Relaxed structures: Pt2NiGe2

In Pt2NiGe2 at 2.5 GPa, every Ni atom was replaced by Co or Pd. Each began in the structure of Pt2NiGe2, and the atoms and the lattice relaxed at 2.5 GPa within its symmetry.

Pt2NiGe2 (Amm2), at 2.5 GPa, relaxed in r2SCAN (VASP):
{"group": "Amm2", "cell": {"a": 7.442, "b": 3.384, "c": 11.847}, "sites": [["Ge", "2a", 0, 0, 0.2557], ["Ge", "2b", 0.5, 0, 0.7598], ["Ge", "4c", 0.2473, 0, 0.4913], ["Ni", "4c", 0.1906, 0, 0.8398], ["Pt", "2a", 0, 0, 0.0271], ["Pt", "2b", 0.5, 0, 0.9653], ["Pt", "4c", 0.3021, 0, 0.165]]}

Pt2NiGe2 (Amm2), at 2.5 GPa, relaxed in PBEsol (SIESTA):
{"group": "Amm2", "cell": {"a": 7.51, "b": 3.384, "c": 11.702}, "sites": [["Ge", "2a", 0, 0, 0.2582], ["Ge", "2b", 0.5, 0, 0.7594], ["Ge", "4c", 0.247, 0, 0.4899], ["Ni", "4c", 0.1926, 0, 0.8389], ["Pt", "2a", 0, 0, 0.0267], ["Pt", "2b", 0.5, 0, 0.9681], ["Pt", "4c", 0.3007, 0, 0.165]]}

Pt2CoGe2 (Amm2), at 2.5 GPa, relaxed in PBE (GPAW):
{"group": "Amm2", "cell": {"a": 7.503, "b": 3.421, "c": 11.794}, "sites": [["Co", "4c", 0.1898, 0, 0.842], ["Ge", "2a", 0, 0, 0.261], ["Ge", "2b", 0.5, 0, 0.7593], ["Ge", "4c", 0.2439, 0, 0.4852], ["Pt", "2a", 0, 0, 0.0317], ["Pt", "2b", 0.5, 0, 0.9661], ["Pt", "4c", 0.3035, 0, 0.1637]]}

Pt2CoGe2 (Amm2), at 2.5 GPa, relaxed in PBEsol (SIESTA):
{"group": "Amm2", "cell": {"a": 7.476, "b": 3.391, "c": 11.627}, "sites": [["Co", "4c", 0.1911, 0, 0.8412], ["Ge", "2a", 0, 0, 0.2624], ["Ge", "2b", 0.5, 0, 0.7594], ["Ge", "4c", 0.2437, 0, 0.4843], ["Pt", "2a", 0, 0, 0.0313], ["Pt", "2b", 0.5, 0, 0.9681], ["Pt", "4c", 0.3024, 0, 0.1639]]}

Pt2PdGe2 (Amm2), at 2.5 GPa, relaxed in PBE (GPAW):
{"group": "Amm2", "cell": {"a": 7.687, "b": 3.403, "c": 12.405}, "sites": [["Ge", "2a", 0, 0, 0.2415], ["Ge", "2b", 0.5, 0, 0.7591], ["Ge", "4c", 0.2504, 0, 0.5009], ["Pd", "4c", 0.1909, 0, 0.8395], ["Pt", "2a", 0, 0, 0.0342], ["Pt", "2b", 0.5, 0, 0.9641], ["Pt", "4c", 0.3079, 0, 0.1602]]}

Pt2PdGe2 (Amm2), at 2.5 GPa, relaxed in r2SCAN (VASP):
{"group": "Amm2", "cell": {"a": 7.62, "b": 3.372, "c": 12.334}, "sites": [["Ge", "2a", 0, 0, 0.241], ["Ge", "2b", 0.5, 0, 0.7589], ["Ge", "4c", 0.2508, 0, 0.5014], ["Pd", "4c", 0.1905, 0, 0.8397], ["Pt", "2a", 0, 0, 0.0344], ["Pt", "2b", 0.5, 0, 0.9632], ["Pt", "4c", 0.3078, 0, 0.1602]]}

Pt2PdGe2 (Amm2), at 2.5 GPa, relaxed in PBEsol (SIESTA):
{"group": "Amm2", "cell": {"a": 7.652, "b": 3.376, "c": 12.231}, "sites": [["Ge", "2a", 0, 0, 0.2422], ["Ge", "2b", 0.5, 0, 0.7592], ["Ge", "4c", 0.2502, 0, 0.5001], ["Pd", "4c", 0.1919, 0, 0.8395], ["Pt", "2a", 0, 0, 0.0331], ["Pt", "2b", 0.5, 0, 0.9656], ["Pt", "4c", 0.3071, 0, 0.1604]]}
